Relaxed structures: InBPAs

Films of InBPAs with (11-20) faces were cut to different thicknesses. Each has the bulk's composition, and bare surfaces. Indices refer to the conventional cell of the ordered crystal (P3m1). The in-plane lattice was held at the bulk's, and all atoms relaxed.

The (11-20) surface of InBPAs (P3m1), 3.7 Å film, relaxed in PBEsol (GPAW):
8
Lattice="6.3857 0 0 0 6.4259 0 0 0 14.8563" pbc="T T F"
P 1.289 3.348 6.125
As 3.809 5.24 6.693
B 2.937 3.443 7.053
In 6.333 5.105 7.25
In 6.333 1.892 7.606
B 2.937 0.23 7.803
As 3.809 2.027 8.163
P 1.289 0.135 8.731

The (11-20) surface of InBPAs (P3m1), 5.6 Å film, relaxed in PBEsol (GPAW):
12
Lattice="6.3857 0 0 0 6.4259 0 0 0 16.7127" pbc="T T F"
P 1.306 3.086 6.209
As 3.657 5.402 6.505
In 6.279 5.11 6.618
B 2.952 3.513 7.015
As 3.822 2.128 8.356
In 0.145 2.251 8.356
P 1.198 6.411 8.356
B 3.165 6.396 8.356
B 2.952 3.513 9.697
In 6.279 5.11 10.094
As 3.657 5.402 10.207
P 1.306 3.086 10.503

The (11-20) surface of InBPAs (P3m1), 7.4 Å film, relaxed in PBEsol (GPAW):
16
Lattice="6.3857 0 0 0 6.4259 0 0 0 18.569" pbc="T T F"
P 1.314 3.113 6.084
In 6.299 5.073 6.709
As 3.686 5.378 6.656
B 2.907 3.488 7.018
In 0.062 2.196 8.116
B 3.138 0.029 8.43
As 3.779 2.157 8.366
P 1.166 6.411 8.395
B 3.138 3.242 10.139
P 1.166 3.198 10.174
As 3.779 5.37 10.203
In 0.062 5.409 10.453
B 2.907 0.276 11.551
In 6.299 1.86 11.86
As 3.686 2.165 11.913
P 1.314 6.326 12.485
